Relaxed structures: Zr2V3Fe

In Zr2V3Fe, every Fe atom was replaced by Mn or Ni. Each began in the structure of Zr2V3Fe, and the atoms and the lattice relaxed within its symmetry.

Zr2V3Fe (R-3m), relaxed in WC (SIESTA):
{"group": "R-3m", "cell": {"a": 5.169, "c": 12.025}, "sites": [["Fe", "3a", 0, 0, 0], ["V", "9d", 0, 0.5, 0.5], ["Zr", "6c", 0, 0, 0.3739]]}

Zr2V3Mn (R-3m), relaxed in WC (SIESTA):
{"group": "R-3m", "cell": {"a": 5.208, "c": 11.912}, "sites": [["Mn", "3a", 0, 0, 0], ["V", "9d", 0, 0.5, 0.5], ["Zr", "6c", 0, 0, 0.3739]]}

Zr2V3Ni (R-3m), relaxed in WC (SIESTA):
{"group": "R-3m", "cell": {"a": 5.011, "c": 12.867}, "sites": [["Ni", "3a", 0, 0, 0], ["V", "9d", 0, 0.5, 0.5], ["Zr", "6c", 0, 0, 0.3733]]}
